Crystal record: PdPtGe (F-43m)

The starting structure is a calculated one from the Alexandria database (agm001234841).

How was it computed?
VASP relaxed the cell in r2SCAN, with PBE PAW potentials (Ge_d, Pd, Pt), a 500 eV cutoff, Gaussian smearing of 0.1 eV. That geometry also served for the hybrid HSE06 (VASP) and RPA@r2SCAN (VASP). A copy was also relaxed with PBEsol (VASP).

Computing times, on virtual CPUs of a shared Intel Xeon server
Method | k-points | One run
r2SCAN (VASP) | 11×11×11 | not given
r2SCAN (GPAW) | 11×11×11 | 2.2 min on 2 CPUs
PBEsol (VASP) | 11×11×11 | not given
SCAN (VASP) | 11×11×11 | not given
MS1 (VASP) | 11×11×11 | not given
HSE06 (VASP) | 10×10×10 | not given
RPA@r2SCAN (VASP) | n/a | not given
PBEsol+DMFT (w2dynamics) | 18×18×18 | not given
One run is the wall time to compute the 3-atom cell from scratch, at fixed geometry with those k-points, plus any analysis of its bands, orbitals and charges, which differs between methods. HSE06 (VASP) takes its exact exchange from every second k-point along each axis. The RPA's time for a cell covers about twenty starts of its program, on the primitive cell and several k-meshes, which count as one run. DMFT's k-points and times are for primitive cells, which can have fewer atoms, and one run covers its bands and all the iterations of its loop.

The RPA's numerical error is about 5 meV per atom in a crystal with a clear gap and 15 in one without, or at times three times that, so it doesn't resolve smaller differences. The Fermi velocity is from interpolated bands, which at times puts it 10 to 20% too low. HSE06 tends to make a metal's bands too wide and its moments too large, so a GGA is often nearer to measurement. The density of states is a broadened average over interpolated bands, and can be 20% or more from the value at the Fermi level itself.

Where are the atoms?
{"space_group": "F-43m (No. 216)", "abc_angstrom": [5.828, 5.828, 5.828], "angles": [90, 90, 90], "sites": [["Ge", "4c", 0.25, 0.25, 0.25], ["Pd", "4a", 0, 0, 0], ["Pt", "4b", 0, 0, 0.5]]}

What does the calculation predict?
Property | Method and value
Formation energy (eV/atom) | r2SCAN gives −0.449, PBEsol gives −0.433, RPA@r2SCAN gives −0.403
Volume per atom (Å³) | r2SCAN gives 16.49, PBEsol gives 16.23
Density of states at E_F (states/eV per atom) | r2SCAN gives 0.48, HSE06 gives 0.39, PBEsol gives 0.50
Highest phonon at Γ (cm⁻¹) | PBEsol gives 225
Mean Fermi velocity (10⁵ m/s) | r2SCAN gives 6.2, HSE06 gives 7.6, PBEsol gives 5.9

It has no band gap in r2SCAN, and the states at the Fermi level are mainly Pd d and Pt d. It has none in HSE06 either. Dynamical mean-field theory (PBEsol+DMFT in w2dynamics; U = 5.1 eV and J = 0.7 eV on Pd d) describes the paramagnet at 600 K. Such results depend on U and J. The paramagnet is a Fermi liquid. It has a mass enhancement of 1.0 and no large unscreened d moment.

What is known of its stability?
At 0 K, the machine-learned potential PET-OMat-S finds almost no stiffness against one strain.